Crystal record: Zr2Ti2PdPt3Si4 (Fmm2)

Zr2Ti2PdPt3Si4 was modelled from ZrTiPt2Si2 (P-4m2; itself made from TiPtSi by substitution) by replacing 25% of the Pt by Pd in an ordered pattern.

The DFT code relaxed the cell in HSE06, with the DFT code's soft PAW datasets, plane waves to 420 eV, Gaussian smearing of 0.02 eV, and energies, forces and stresses corrected to twice the k-points along each axis by r2SCAN's change. A copy was also relaxed with r2SCAN and the machine-learned potential PET-OMat-S.

Computing times, on virtual CPUs of a shared AMD EPYC server
Method | k-points | One run
HSE06 | 4×4×4 | 2.1 min on 2 CPUs
r2SCAN | 5×5×5 | 1.9 min on 1 CPU
r2SCAN+D3(BJ) | 5×5×5 | 83 s on 1 CPU
PET-OMat-S | n/a | under 1 s on 1 CPU
One run is the wall time to compute the 12-atom cell from scratch, at fixed geometry with those k-points, plus any analysis of its bands, orbitals and charges, which differs between methods. Semilocal runs correct the energies, forces and stresses of HSE06 for a coarse k-mesh, and a single run's time leaves them out.

Spin-orbit coupling is left out of the properties listed below, though the crystal holds Pt.

The crystal is orthorhombic (Fmm2). Its primitive cell in extended XYZ format, in Å:
12
Lattice="-4.2142 0 -4.2191 4.2142 0 -4.2191 0 -5.9679 4.2191" pbc="T T T"
Si 4.206 -0.005 -4.219
Si 0.008 -0.005 -4.219
Si 2.107 -2.976 -2.094
Si -2.107 -2.976 -2.125
Ti -2.107 -5.959 -2.101
Ti -2.107 -5.959 2.101
Zr -0.025 -2.995 0
Zr 0.025 -2.995 -4.219
Pd -2.107 -4.557 0
Pt 2.107 -4.546 0
Pt 0 -1.416 -6.329
Pt 0 -1.416 -2.11

Band gap (eV): HSE06 gives 1.49, r2SCAN gives 1.16
Formation energy (eV/atom): HSE06 gives −1.074, r2SCAN gives −1.006, PET-OMat-S gives −0.904
Volume per atom (Å³): HSE06 gives 17.69, r2SCAN gives 17.86, PET-OMat-S gives 18.05
Bulk modulus (GPa): PET-OMat-S gives 148
Harmonic-mean electron mass (m_e): r2SCAN gives 0.655
Harmonic-mean hole mass (m_e): r2SCAN gives 0.61

In HSE06 the gap is indirect.

At 0 K, HSE06 finds no imaginary vibration at the zone centre.